Relaxed structures: PdAuAgSn2

In PdAuAgSn2, every Pd atom was replaced by Ni or Cu. Each began in the structure of PdAuAgSn2, and the atoms and the lattice relaxed within its symmetry.

PdAuAgSn2 (P3m1), unstable to distortion according to a learned potential, relaxed in PBEsol (our DFT code):
{"group": "P3m1", "cell": {"a": 4.515, "c": 5.693}, "sites": [["Ag", "1b", "1/3", "2/3", 0.7972], ["Au", "1a", 0, 0, 0.0212], ["Pd", "1a", 0, 0, 0.5094], ["Sn", "1b", "1/3", "2/3", 0.2743], ["Sn", "1c", "2/3", "1/3", 0.6479]]}

PdAuAgSn2 (P3m1), unstable to distortion according to a learned potential, relaxed in optB88-vdW (VASP):
{"group": "P3m1", "cell": {"a": 4.581, "c": 5.841}, "sites": [["Ag", "1b", "1/3", "2/3", 0.8018], ["Au", "1a", 0, 0, 0.0224], ["Pd", "1a", 0, 0, 0.5072], ["Sn", "1b", "1/3", "2/3", 0.2748], ["Sn", "1c", "2/3", "1/3", 0.6438]]}

PdAuAgSn2 (P3m1), unstable to distortion according to a learned potential, relaxed in SCAN+rVV10 (VASP):
{"group": "P3m1", "cell": {"a": 4.504, "c": 5.724}, "sites": [["Ag", "1b", "1/3", "2/3", 0.8009], ["Au", "1a", 0, 0, 0.0242], ["Pd", "1a", 0, 0, 0.509], ["Sn", "1b", "1/3", "2/3", 0.2738], ["Sn", "1c", "2/3", "1/3", 0.6421]]}

PdAuAgSn2 (P3m1), unstable to distortion according to a learned potential, relaxed in OFR2 (VASP):
{"group": "P3m1", "cell": {"a": 4.512, "c": 5.725}, "sites": [["Ag", "1b", "1/3", "2/3", 0.8007], ["Au", "1a", 0, 0, 0.0218], ["Pd", "1a", 0, 0, 0.5077], ["Sn", "1b", "1/3", "2/3", 0.2755], ["Sn", "1c", "2/3", "1/3", 0.6443]]}

PdAuAgSn2 (P3m1), unstable to distortion according to a learned potential, relaxed in HSE06 (our DFT code):
{"group": "P3m1", "cell": {"a": 4.549, "c": 5.77}, "sites": [["Ag", "1b", "1/3", "2/3", 0.7999], ["Au", "1a", 0, 0, 0.0265], ["Pd", "1a", 0, 0, 0.5135], ["Sn", "1b", "1/3", "2/3", 0.2768], ["Sn", "1c", "2/3", "1/3", 0.6333]]}

NiAuAgSn2 (P3m1), unstable to distortion according to a learned potential, relaxed in optB88-vdW (VASP):
{"group": "P3m1", "cell": {"a": 4.468, "c": 5.788}, "sites": [["Ag", "1b", "1/3", "2/3", 0.8031], ["Au", "1a", 0, 0, 0.036], ["Ni", "1a", 0, 0, 0.5118], ["Sn", "1b", "1/3", "2/3", 0.2805], ["Sn", "1c", "2/3", "1/3", 0.6186]]}

NiAuAgSn2 (P3m1), unstable to distortion according to a learned potential, relaxed in r2SCAN (VASP):
{"group": "P3m1", "cell": {"a": 4.417, "c": 5.739}, "sites": [["Ag", "1b", "1/3", "2/3", 0.8042], ["Au", "1a", 0, 0, 0.0367], ["Ni", "1a", 0, 0, 0.511], ["Sn", "1b", "1/3", "2/3", 0.2826], ["Sn", "1c", "2/3", "1/3", 0.6155]]}

NiAuAgSn2 (P3m1), unstable to distortion according to a learned potential, relaxed in OFR2 (VASP):
{"group": "P3m1", "cell": {"a": 4.393, "c": 5.682}, "sites": [["Ag", "1b", "1/3", "2/3", 0.8032], ["Au", "1a", 0, 0, 0.0351], ["Ni", "1a", 0, 0, 0.5112], ["Sn", "1b", "1/3", "2/3", 0.2819], ["Sn", "1c", "2/3", "1/3", 0.6186]]}

NiAuAgSn2 (P3m1), unstable to distortion according to a learned potential, relaxed in HSE06 (our DFT code):
{"group": "P3m1", "cell": {"a": 4.416, "c": 5.732}, "sites": [["Ag", "1b", "1/3", "2/3", 0.8039], ["Au", "1a", 0, 0, 0.0373], ["Ni", "1a", 0, 0, 0.5131], ["Sn", "1b", "1/3", "2/3", 0.2848], ["Sn", "1c", "2/3", "1/3", 0.611]]}

CuAuAgSn2 (P3m1), unstable to distortion according to a learned potential, relaxed in optB88-vdW (VASP) (doubtful: it relaxed to a cell whose proportions differ from the given one's by over 8%):
{"group": "P3m1", "cell": {"a": 4.512, "c": 6.006}, "sites": [["Ag", "1b", "1/3", "2/3", 0.8138], ["Au", "1a", 0, 0, 0.0297], ["Cu", "1a", 0, 0, 0.4811], ["Sn", "1b", "1/3", "2/3", 0.2802], ["Sn", "1c", "2/3", "1/3", 0.6452]]}

CuAuAgSn2 (P3m1), unstable to distortion according to a learned potential, relaxed in HSE06 (our DFT code):
{"group": "P3m1", "cell": {"a": 4.611, "c": 5.592}, "sites": [["Ag", "1b", "1/3", "2/3", 0.7801], ["Au", "1a", 0, 0, 0.0273], ["Cu", "1a", 0, 0, 0.512], ["Sn", "1b", "1/3", "2/3", 0.2667], ["Sn", "1c", "2/3", "1/3", 0.6639]]}

NiAuAgSn2 (P3m1), held on the lattice of PdAuAgSn2, relaxed in PBEsol (our DFT code):
{"group": "P3m1", "cell": {"a": 4.515, "c": 5.693}, "sites": [["Ag", "1b", "1/3", "2/3", 0.7952], ["Au", "1a", 0, 0, 0.0363], ["Ni", "1a", 0, 0, 0.5215], ["Sn", "1b", "1/3", "2/3", 0.2776], ["Sn", "1c", "2/3", "1/3", 0.6194]]}

NiAuAgSn2 (P3m1), held on the lattice of PdAuAgSn2, relaxed in optB88-vdW (VASP):
{"group": "P3m1", "cell": {"a": 4.582, "c": 5.833}, "sites": [["Ag", "1b", "1/3", "2/3", 0.7991], ["Au", "1a", 0, 0, 0.0386], ["Ni", "1a", 0, 0, 0.5178], ["Sn", "1b", "1/3", "2/3", 0.2783], ["Sn", "1c", "2/3", "1/3", 0.6162]]}

NiAuAgSn2 (P3m1), held on the lattice of PdAuAgSn2, relaxed in r2SCAN (VASP):
{"group": "P3m1", "cell": {"a": 4.544, "c": 5.775}, "sites": [["Ag", "1b", "1/3", "2/3", 0.8005], ["Au", "1a", 0, 0, 0.0389], ["Ni", "1a", 0, 0, 0.5164], ["Sn", "1b", "1/3", "2/3", 0.2809], ["Sn", "1c", "2/3", "1/3", 0.6133]]}

NiAuAgSn2 (P3m1), held on the lattice of PdAuAgSn2, relaxed in OFR2 (VASP):
{"group": "P3m1", "cell": {"a": 4.512, "c": 5.726}, "sites": [["Ag", "1b", "1/3", "2/3", 0.7995], ["Au", "1a", 0, 0, 0.0374], ["Ni", "1a", 0, 0, 0.5166], ["Sn", "1b", "1/3", "2/3", 0.2798], ["Sn", "1c", "2/3", "1/3", 0.6167]]}

NiAuAgSn2 (P3m1), held on the lattice of PdAuAgSn2, relaxed in HSE06 (our DFT code):
{"group": "P3m1", "cell": {"a": 4.548, "c": 5.771}, "sites": [["Ag", "1b", "1/3", "2/3", 0.8004], ["Au", "1a", 0, 0, 0.0394], ["Ni", "1a", 0, 0, 0.5183], ["Sn", "1b", "1/3", "2/3", 0.2834], ["Sn", "1c", "2/3", "1/3", 0.6086]]}
